Relaxed structures: Ag2ZnSiO4

In Ag2ZnSiO4, one Zn atom in 4 was replaced by Cu, Ga or In. All runs used one cell of 32 atoms, in which the atoms and the lattice relaxed.

Ag2ZnSiO4 (Pc), relaxed in r2SCAN+D3(BJ)-ATM:
{"group": "Pc", "cell": {"a": 5.465, "b": 5.416, "c": 8.764, "beta": 127.53}, "sites": [["Ag", "2a", 0.7565, 0.2976, 0.257], ["Ag", "2a", 0.9699, 0.1985, 0.9864], ["O", "2a", 0.2086, 0.2064, 0.5598], ["O", "2a", 0.3478, 0.3972, 0.2768], ["O", "2a", 0.5018, 0.1573, 0.94], ["O", "2a", 0.9103, 0.2902, 0.7074], ["Si", "2a", 0.2412, 0.3135, 0.7458], ["Zn", "2a", 0.4949, 0.1899, 0.4978]]}

Cu substituting for Zn in Ag2ZnSiO4 (Pc), 1 in 4, spin-polarized, relaxed in r2SCAN:
32
Lattice="5.5102 5.4264 0.0558 -5.5598 5.477 -0.0603 -5.4063 0.0225 6.7995" pbc="T T T"
Ag -0.028 1.119 0.026
O -4.721 4.37 0.344
O 0.842 4.26 0.434
O -1.611 3.977 1.435
O -1.652 9.261 1.362
Ag -2.76 1.722 1.642
Si -0.023 3.773 1.738
Ag -2.911 7.105 1.724
Si -0.051 9.186 1.674
O 0.403 7.614 1.826
O 0.313 2.194 2.048
O -5.228 4.604 2.978
O 0.42 4.635 3.055
Ag -2.945 4.466 3.29
Ag -2.831 9.753 3.309
Zn 0.062 6.52 3.39
Cu -5.644 6.622 3.583
O -1.98 1.095 3.711
O -1.838 6.603 3.755
O -4.337 1.608 4.836
O -4.229 6.944 4.782
Si -2.726 1.712 5.044
Ag -5.419 3.904 5.135
Si -2.633 7.133 5.072
Ag -5.472 9.242 5.129
O -2.262 3.268 5.236
O -2.276 8.704 5.335
O -7.844 6.333 6.317
O -2.239 6.256 6.396
Ag -5.548 6.541 6.616
Zn -2.66 4.389 6.789
Zn -8.21 4.452 6.766

Cu substituting for Zn in Ag2ZnSiO4 (Pc), 1 in 4, spin-polarized, relaxed in PBEsol:
32
Lattice="5.5408 5.3219 0.0491 -5.6417 5.4228 0.0055 -5.5051 0.084 6.7458" pbc="T T T"
Ag 0.036 1.15 0.01
Zn -2.866 4.378 0.021
O 0.823 4.202 0.436
O 0.742 9.648 0.379
O -1.708 9.085 1.384
O -1.636 3.937 1.464
Ag -2.88 1.746 1.709
Si -0.042 3.691 1.745
O 0.353 7.415 1.739
Si -0.093 9.013 1.662
Ag -3.092 7.054 1.818
O 0.26 2.093 2.053
O -5.288 4.504 2.991
O 0.432 4.534 3.078
Ag -3.063 4.464 3.18
Ag -2.915 9.682 3.224
Zn 0.012 6.415 3.367
O -2.007 1.129 3.704
O -1.87 6.527 3.766
Cu -5.767 6.626 3.781
O -4.399 1.596 4.805
O -4.25 6.768 4.84
Si -2.788 1.764 5.021
Ag -5.55 3.899 5.126
Si -2.661 7.086 5.085
O -2.382 3.347 5.177
Ag -5.711 9.133 5.153
O -2.379 8.69 5.279
O -7.975 6.364 6.396
O -2.234 6.274 6.452
Ag -5.745 6.526 6.451
Zn -2.774 4.422 6.766

Cu substituting for Zn in Ag2ZnSiO4 (Pc), 1 in 4, spin-polarized, relaxed in r2SCAN+D3(BJ)-ATM:
32
Lattice="5.5024 5.393 0.06 -5.5543 5.4457 -0.0602 -5.3972 0.0263 6.7818" pbc="T T T"
Ag -0.03 1.12 0.02
Zn -2.8 4.406 -0.029
O -4.713 4.35 0.341
O 0.843 4.236 0.438
O -1.608 3.957 1.435
O -1.65 9.197 1.355
Ag -2.759 1.706 1.644
Si -0.023 3.746 1.739
Ag -2.922 7.059 1.729
Si -0.052 9.127 1.67
O 0.408 7.557 1.814
O 0.307 2.168 2.047
O -5.227 4.571 2.973
O 0.421 4.601 3.058
Ag -2.951 4.445 3.274
Ag -2.832 9.694 3.288
Zn 0.064 6.482 3.385
Cu -5.64 6.581 3.593
O -1.975 1.086 3.703
O -1.831 6.567 3.746
O -4.329 1.605 4.823
O -4.217 6.903 4.774
Si -2.72 1.709 5.031
Ag -5.413 3.886 5.131
Si -2.624 7.098 5.061
Ag -5.469 9.195 5.127
O -2.257 3.265 5.214
O -2.269 8.669 5.319
O -7.834 6.31 6.308
O -2.229 6.229 6.387
Ag -5.546 6.505 6.591
Zn -2.656 4.368 6.775

Ga substituting for Zn in Ag2ZnSiO4 (Pc), 1 in 4, relaxed in r2SCAN:
32
Lattice="5.4258 5.4439 0.039 -5.466 5.485 0.0085 -5.3721 0.05 7.0023" pbc="T T T"
Ag 0.003 6.571 0.13
O 0.757 4.258 0.434
O -4.647 4.443 0.454
O -1.663 3.793 1.474
O -1.655 9.452 1.524
Ag -2.791 1.605 1.708
Ag -2.652 7.132 1.689
Si -0.061 3.758 1.754
Si -0.052 9.342 1.785
O 0.397 2.189 2.065
O 0.389 7.806 2.108
O 0.298 4.663 3.069
O -5.1 4.816 3.083
Ag -2.738 4.356 3.481
Zn -0.033 6.543 3.533
Ga -5.44 6.58 3.511
Ag -2.859 9.905 3.465
O -1.955 6.636 3.887
O -7.23 6.686 3.928
O -4.211 1.504 4.936
O -4.384 7.035 4.943
Si -2.625 1.698 5.245
Si -2.753 7.176 5.203
Ag -5.428 3.696 5.283
Ag -5.419 9.416 5.35
O -2.265 3.269 5.506
O -2.39 8.748 5.463
O -2.375 6.298 6.528
O -7.652 6.291 6.55
Ag -5.479 1.176 6.903
Zn -8.123 4.442 6.984
Zn -2.713 4.427 7.005

Ga substituting for Zn in Ag2ZnSiO4 (Pc), 1 in 4, relaxed in PBEsol:
32
Lattice="5.4456 5.4099 0.0695 -5.4892 5.454 0.0157 -5.378 0.0759 6.9099" pbc="T T T"
Ag -0.023 6.57 0.143
O 0.754 4.286 0.419
O -4.657 4.441 0.442
O -1.668 3.759 1.466
O -1.658 9.377 1.543
Ag -2.805 1.6 1.718
Si -0.054 3.735 1.737
Ag -2.66 7.088 1.709
Si -0.046 9.274 1.8
O 0.432 2.157 2.005
O 0.415 7.73 2.101
O 0.302 4.606 3.09
O -5.115 4.761 3.095
Ag -2.774 4.353 3.401
Ag -2.901 9.899 3.402
Ga -5.444 6.544 3.483
Zn -0.027 6.49 3.538
O -1.953 6.589 3.848
O -7.247 6.655 3.876
O -4.215 1.522 4.887
O -4.386 7.02 4.916
Si -2.62 1.73 5.183
Si -2.745 7.172 5.16
Ag -5.456 3.647 5.258
O -2.259 3.315 5.416
O -2.375 8.759 5.378
Ag -5.449 9.338 5.354
O -7.66 6.307 6.513
O -2.356 6.318 6.509
Ag -5.513 1.177 6.796
Zn -8.135 4.449 6.894
Zn -2.712 4.439 6.942

Ga substituting for Zn in Ag2ZnSiO4 (Pc), 1 in 4, relaxed in r2SCAN+D3(BJ)-ATM:
32
Lattice="5.4037 5.4219 0.0463 -5.4498 5.4689 0.0119 -5.3507 0.0597 6.9865" pbc="T T T"
Ag 0.002 6.561 0.144
O 0.746 4.252 0.431
O -4.636 4.438 0.454
O -1.666 3.77 1.478
O -1.659 9.412 1.535
Ag -2.78 1.582 1.701
Ag -2.645 7.095 1.684
Si -0.064 3.748 1.753
Si -0.057 9.311 1.792
O 0.407 2.185 2.061
O 0.394 7.78 2.116
O 0.291 4.651 3.067
O -5.086 4.806 3.082
Ag -2.735 4.345 3.477
Zn -0.038 6.525 3.537
Ga -5.422 6.567 3.51
Ag -2.858 9.879 3.469
O -1.956 6.62 3.879
O -7.21 6.675 3.916
O -4.199 1.502 4.932
O -4.375 7.021 4.945
Si -2.614 1.698 5.235
Si -2.745 7.159 5.198
Ag -5.403 3.697 5.27
Ag -5.401 9.398 5.348
O -2.254 3.267 5.497
O -2.379 8.728 5.457
O -7.617 6.275 6.536
O -2.362 6.281 6.518
Ag -5.459 1.193 6.897
Zn -8.094 4.432 6.972
Zn -2.704 4.416 6.997

In substituting for Zn in Ag2ZnSiO4 (Pc), 1 in 4, relaxed in r2SCAN:
32
Lattice="5.5182 5.5333 -0.0224 -5.5005 5.5155 -0.0568 -5.432 -0.0584 6.9977" pbc="T T T"
O 0.842 9.837 0.331
O 0.855 4.43 0.389
O -1.588 3.963 1.405
O -1.587 9.507 1.41
Si 0.015 9.292 1.63
Ag -2.805 1.757 1.685
Si 0.017 3.869 1.669
Ag -2.636 7.227 1.684
O 0.455 2.286 1.884
O 0.374 7.721 1.9
O -5.034 4.611 2.995
O 0.403 4.694 3.032
In -5.504 6.572 3.418
Zn 0.003 6.573 3.439
Ag -2.801 9.814 3.406
Ag -2.676 4.322 3.45
O -2.024 1.087 3.89
O -1.919 6.61 3.857
O -4.397 1.591 4.955
O -4.3 7.126 4.984
Si -2.795 1.666 5.236
Si -2.664 7.187 5.193
Ag -5.475 9.414 5.181
Ag -5.441 3.793 5.265
O -2.233 8.747 5.42
O -2.306 3.208 5.483
O -7.902 6.275 6.486
O -2.293 6.296 6.516
Ag -5.501 0.954 6.922
Zn -8.204 4.389 6.935
Ag -5.572 6.511 6.887
Zn -2.67 4.423 6.972

In substituting for Zn in Ag2ZnSiO4 (Pc), 1 in 4, relaxed in PBEsol:
32
Lattice="5.5367 5.4926 -0.0392 -5.5232 5.4791 -0.0951 -5.4382 -0.0915 6.9032" pbc="T T T"
Zn 2.783 4.473 -0.029
O 0.873 4.406 0.347
O 0.846 9.771 0.251
O -1.584 3.946 1.367
O -1.589 9.428 1.351
Si 0.029 3.818 1.622
Si 0.021 9.199 1.552
Ag -2.822 1.802 1.703
Ag -2.675 7.202 1.683
O 0.453 2.217 1.807
O 0.382 7.613 1.793
O -5.027 4.545 2.947
O 0.436 4.624 3.002
In -5.53 6.511 3.348
Ag -2.829 9.691 3.302
Ag -2.702 4.256 3.363
Zn 0.014 6.506 3.361
O -2.044 1.01 3.819
O -1.91 6.501 3.767
O -4.413 1.601 4.885
O -4.297 7.061 4.906
Si -2.652 7.12 5.099
Ag -5.494 9.295 5.055
Si -2.799 1.647 5.161
Ag -5.457 3.779 5.178
O -2.199 8.689 5.286
O -2.273 3.191 5.371
O -7.94 6.245 6.406
O -2.283 6.261 6.456
Ag -5.634 6.388 6.706
Ag -5.531 0.869 6.765
Zn -8.221 4.348 6.821

In substituting for Zn in Ag2ZnSiO4 (Pc), 1 in 4, relaxed in r2SCAN+D3(BJ)-ATM:
32
Lattice="5.5032 5.51 -0.0281 -5.4838 5.4907 -0.0675 -5.4131 -0.0694 6.9814" pbc="T T T"
Zn 2.758 4.464 -0.028
O 0.84 9.788 0.31
O 0.855 4.41 0.38
O -1.583 3.944 1.397
O -1.582 9.465 1.397
Si 0.018 9.246 1.61
Ag -2.796 1.742 1.686
Si 0.02 3.848 1.658
Ag -2.627 7.187 1.675
O 0.458 2.266 1.873
O 0.373 7.675 1.878
O -5.01 4.585 2.977
O 0.409 4.67 3.02
Ag -2.668 4.286 3.438
In -5.488 6.541 3.402
Zn 0.004 6.543 3.423
Ag -2.792 9.754 3.388
O -1.914 6.566 3.837
O -2.024 1.066 3.878
O -4.389 1.59 4.943
O -4.286 7.098 4.967
Ag -5.451 9.378 5.148
Si -2.788 1.653 5.223
Ag -5.418 3.792 5.241
Si -2.652 7.149 5.173
O -2.209 8.704 5.394
O -2.286 3.188 5.465
O -7.885 6.24 6.463
O -2.283 6.262 6.496
Ag -5.483 0.935 6.901
Zn -8.176 4.357 6.913
Ag -5.561 6.466 6.852
